Relaxed structures: NaBiTi2O6

In NaBiTi2O6, every Ti atom was replaced by Zr, Sn or Hf. Each began in the structure of NaBiTi2O6, and the atoms and the lattice relaxed within its symmetry.

NaBiTi2O6 (P4/mmm), unstable to distortion according to a learned potential, relaxed in WC (SIESTA):
{"group": "P4/mmm", "cell": {"a": 3.863, "c": 7.778}, "sites": [["Bi", "1a", 0, 0, 0], ["Na", "1b", 0, 0, 0.5], ["O", "1c", 0.5, 0.5, 0], ["O", "1d", 0.5, 0.5, 0.5], ["O", "4i", 0, 0.5, 0.2345], ["Ti", "2h", 0.5, 0.5, 0.2583]]}

NaBiZr2O6 (P4/mmm), unstable to distortion according to a learned potential, relaxed in WC (SIESTA):
{"group": "P4/mmm", "cell": {"a": 4.093, "c": 8.275}, "sites": [["Bi", "1a", 0, 0, 0], ["Na", "1b", 0, 0, 0.5], ["O", "1c", 0.5, 0.5, 0], ["O", "1d", 0.5, 0.5, 0.5], ["O", "4i", 0, 0.5, 0.2185], ["Zr", "2h", 0.5, 0.5, 0.2522]]}

NaBiSn2O6 (P4/mmm), unstable to distortion according to a learned potential, relaxed in WC (SIESTA):
{"group": "P4/mmm", "cell": {"a": 4.059, "c": 8.215}, "sites": [["Bi", "1a", 0, 0, 0], ["Na", "1b", 0, 0, 0.5], ["O", "1c", 0.5, 0.5, 0], ["O", "1d", 0.5, 0.5, 0.5], ["O", "4i", 0, 0.5, 0.2145], ["Sn", "2h", 0.5, 0.5, 0.2536]]}

NaBiHf2O6 (P4/mmm), unstable to distortion according to a learned potential, relaxed in WC (SIESTA):
{"group": "P4/mmm", "cell": {"a": 4.063, "c": 8.197}, "sites": [["Bi", "1a", 0, 0, 0], ["Hf", "2h", 0.5, 0.5, 0.2531], ["Na", "1b", 0, 0, 0.5], ["O", "1c", 0.5, 0.5, 0], ["O", "1d", 0.5, 0.5, 0.5], ["O", "4i", 0, 0.5, 0.2219]]}

NaBiZr2O6 (P4/mmm), held on the lattice of NaBiTi2O6, relaxed in PBEsol (VASP):
{"group": "P4/mmm", "cell": {"a": 3.853, "c": 7.753}, "sites": [["Bi", "1a", 0, 0, 0], ["Na", "1b", 0, 0, 0.5], ["O", "1c", 0.5, 0.5, 0], ["O", "1d", 0.5, 0.5, 0.5], ["O", "4i", 0, 0.5, 0.2144], ["Zr", "2h", 0.5, 0.5, 0.2549]]}

NaBiZr2O6 (P4/mmm), held on the lattice of NaBiTi2O6, relaxed in WC (SIESTA):
{"group": "P4/mmm", "cell": {"a": 3.863, "c": 7.778}, "sites": [["Bi", "1a", 0, 0, 0], ["Na", "1b", 0, 0, 0.5], ["O", "1c", 0.5, 0.5, 0], ["O", "1d", 0.5, 0.5, 0.5], ["O", "4i", 0, 0.5, 0.2173], ["Zr", "2h", 0.5, 0.5, 0.2556]]}
